Pd4Ag2Au (Immm)

Pd4Ag2Au was derived from Pd4Ag3 (Immm) by replacing 33.3% of the Ag by Hg in an ordered pattern, then replacing Hg by Au.

How was it computed?
The geometry is from r2SCAN (our DFT code, 500 eV cutoff) under symmetry constraints. Values from the hybrid HSE06 (our DFT code), PBEsol (our DFT code) and the machine-learned potential SevenNet-0 follow a separate relaxation.

Computing times, on virtual CPUs of a shared AMD EPYC server
Method | k-points | One run
r2SCAN (our DFT code) | 13×13×13 | 2.5 min on 2 CPUs
r2SCAN (VASP) | 13×13×13 | not given
PBEsol (our DFT code) | 13×13×13 | 66 s on 2 CPUs
r2SCAN+SOC (our DFT code) | 13×13×13 | 2.3 min on 8 CPUs
r2SCAN-L (VASP) | 13×13×13 | not given
HSE06 (our DFT code) | 11×11×11 | 70 s on 16 CPUs
SevenNet-0 | n/a | under 1 s on 1 CPU
PBEsol+DMFT (w2dynamics) | 12×12×12 | not given
One run is the wall time to compute the 7-atom cell from scratch, at fixed geometry with those k-points, plus any analysis of its bands, orbitals and charges, which differs between methods. DMFT's k-points and times are for primitive cells, which can have fewer atoms, and one run covers its bands and all the iterations of its loop.

HSE06 tends to make a metal's bands too wide and its moments too large, so a GGA is often nearer to measurement. The density of states is a broadened average over interpolated bands, and can be 20% or more from the value at the Fermi level itself.

What does the calculation predict?
Formation energy (eV/atom): r2SCAN gives −0.071, HSE06 gives −0.107, PBEsol gives −0.043, SevenNet-0 gives −0.052
Volume per atom (Å³): r2SCAN gives 15.90, HSE06 gives 16.02, PBEsol gives 15.44, SevenNet-0 gives 16.57
Bulk modulus (GPa): SevenNet-0 gives 127
Density of states at E_F (states/eV per atom): r2SCAN gives 0.73, HSE06 gives 0.39, PBEsol gives 0.90

It has no band gap in r2SCAN, and the states at the Fermi level are mainly Pd d. It has none in HSE06 either. Dynamical mean-field theory (PBEsol+DMFT in w2dynamics; U = 5.1 eV and J = 0.7 eV on Pd d) describes the paramagnet at 600 K. Such results depend on U and J. The paramagnet is a Fermi liquid. It has a mass enhancement of 1.1 and no large unscreened d moment.

What is known of its stability?
At 0 K, SevenNet-0 finds no imaginary vibration in a supercell of 56 atoms.

Where are the atoms?
The crystal is orthorhombic (Immm). Its primitive cell in extended XYZ format, in Å:
7
Lattice="-2.8025 0 0 0 4.0124 0 1.4012 -2.0062 -9.8965" pbc="T T T"
Pd -1.401 2.006 -4.262
Pd 0 0 -5.634
Pd -1.401 2.006 -1.423
Pd 0 0 -8.473
Au 0 0 0
Ag -1.401 2.006 -7.045
Ag 0 0 -2.851